Mo4TiSSe9 (P3m1)

Mo4TiSSe9 was modelled from Hf4ZrSSe9 (P3m1; itself made from HfSe2 by substitution) by replacing Zr by Ti, then replacing Hf by Mo.

Our DFT code relaxed the cell in rVV10, with our DFT code's soft PAW datasets, plane waves to 420 eV, Gaussian smearing of 0.1 eV. That geometry also served for the hybrid HSE06 (our DFT code). A copy was also relaxed with r2SCAN+rVV10 (our DFT code).

Computing times, on virtual CPUs of a shared AMD EPYC server
Method | k-points | One run
rVV10 (our DFT code) | 10×10×1 | 46 s on 1 CPU
r2SCAN+rVV10 (our DFT code) | 10×10×1 | 55 s on 2 CPUs
HSE06 (our DFT code) | 10×10×1 | 85 s on 8 CPUs
HSE06 (VASP) | 10×10×1 | not given
One run is the wall time to compute the 15-atom cell from scratch, at fixed geometry with those k-points, plus any analysis of its bands, orbitals and charges, which differs between methods. HSE06 (VASP) takes its exact exchange from every second k-point along each axis.

A machine-learned potential finds that this structure, once disturbed, distorts and gains at least 103 meV per atom. The formation energy's elemental references include the S8 molecule. HSE06 tends to make a metal's bands too wide and its moments too large, so a GGA is often nearer to measurement. The density of states is a broadened average over interpolated bands, and can be 20% or more from the value at the Fermi level itself. The geometry comes from the rVV10 functional, which tends to make lattice constants too large, by up to about 3%.

The crystal is trigonal (P3m1). Its primitive cell in POSCAR format:
Mo4TiSSe9
1.0
3.3893 0 0
-1.6946 2.9352 0
0 0 31.8398
S Se Ti Mo
1 9 1 4
Direct
0 0 0.7502
0 0 0.1459
0.6667 0.3333 0.0496
0 0 0.3487
0.6667 0.3333 0.2527
0 0 0.5518
0.6667 0.3333 0.4555
0.6667 0.3333 0.6585
0 0 0.9429
0.6667 0.3333 0.8468
0.3333 0.6667 0.7945
0.3333 0.6667 0.9962
0.3333 0.6667 0.1993
0.3333 0.6667 0.4021
0.3333 0.6667 0.6052

Formation energy (eV/atom): rVV10 gives −0.547, r2SCAN+rVV10 gives −0.684
Volume per atom (Å³): rVV10 gives 21.12, r2SCAN+rVV10 gives 20.50
Bulk modulus (GPa): rVV10 gives 46, r2SCAN+rVV10 gives 44
Density of states within 0.4 eV of E_F (states/eV per atom): rVV10 gives 0.56, HSE06 gives 0.42, r2SCAN+rVV10 gives 0.50

It has no band gap in rVV10, and the states at the Fermi level are mainly Mo d and Se p. It has none in HSE06 either.

At 0 K, rVV10 finds no imaginary vibration at the zone centre.